Relaxed structures: YCuO2

Superlattices of YCuO2 and BiCuO2 were built with (0001) interfaces. Each has n planes of Y and then n of Bi, and n was varied. Each stands free: its atoms and lattice relaxed, so the two kinds of layer share one in-plane lattice. The two pure crystals are given unstrained, in the same structure.

YCuO2 (P63/mmc), relaxed in WC (SIESTA):
{"group": "P6_3/mmc", "cell": {"a": 3.513, "c": 11.328}, "sites": [["Cu", "2c", "1/3", "2/3", 0.25], ["O", "4f", "1/3", "2/3", 0.0898], ["Y", "2a", 0, 0, 0]]}

YBiCu2O4 (P-3m1), 1 + 1 superlattice, unstable to distortion according to a learned potential, relaxed in PBEsol (VASP):
{"group": "P-3m1", "cell": {"a": 3.588, "c": 11.484}, "sites": [["Bi", "1a", 0, 0, 0], ["Cu", "2d", "1/3", "2/3", 0.742], ["O", "2d", "1/3", "2/3", 0.5851], ["O", "2d", "1/3", "2/3", 0.8992], ["Y", "1b", 0, 0, 0.5]]}

YBiCu2O4 (P-3m1), 1 + 1 superlattice, unstable to distortion according to a learned potential, relaxed in r2SCAN (VASP):
{"group": "P-3m1", "cell": {"a": 3.605, "c": 11.544}, "sites": [["Bi", "1a", 0, 0, 0], ["Cu", "2d", "1/3", "2/3", 0.7425], ["O", "2d", "1/3", "2/3", 0.5856], ["O", "2d", "1/3", "2/3", 0.8999], ["Y", "1b", 0, 0, 0.5]]}

YBiCu2O4 (P-3m1), 1 + 1 superlattice, unstable to distortion according to a learned potential, relaxed in WC (SIESTA):
{"group": "P-3m1", "cell": {"a": 3.593, "c": 11.549}, "sites": [["Bi", "1a", 0, 0, 0], ["Cu", "2d", "1/3", "2/3", 0.7413], ["O", "2d", "1/3", "2/3", 0.5846], ["O", "2d", "1/3", "2/3", 0.8983], ["Y", "1b", 0, 0, 0.5]]}

YBiCu2O4 (P-6m2), 2 + 2 superlattice, relaxed in PBEsol (VASP):
{"group": "P-6m2", "cell": {"a": 3.588, "c": 22.968}, "sites": [["Bi", "2g", 0, 0, 0.129], ["Cu", "1e", "2/3", "1/3", 0], ["Cu", "1f", "2/3", "1/3", 0.5], ["Cu", "2h", "1/3", "2/3", 0.2579], ["O", "2h", "1/3", "2/3", 0.1793], ["O", "2h", "1/3", "2/3", 0.3363], ["O", "2i", "2/3", "1/3", 0.0786], ["O", "2i", "2/3", "1/3", 0.4215], ["Y", "2g", 0, 0, 0.3789]]}

YBiCu2O4 (P-6m2), 2 + 2 superlattice, relaxed in r2SCAN (VASP):
{"group": "P-6m2", "cell": {"a": 3.606, "c": 23.084}, "sites": [["Bi", "2g", 0, 0, 0.1285], ["Cu", "1e", "2/3", "1/3", 0], ["Cu", "1f", "2/3", "1/3", 0.5], ["Cu", "2h", "1/3", "2/3", 0.2571], ["O", "2h", "1/3", "2/3", 0.1784], ["O", "2h", "1/3", "2/3", 0.3356], ["O", "2i", "2/3", "1/3", 0.0786], ["O", "2i", "2/3", "1/3", 0.4214], ["Y", "2g", 0, 0, 0.3785]]}
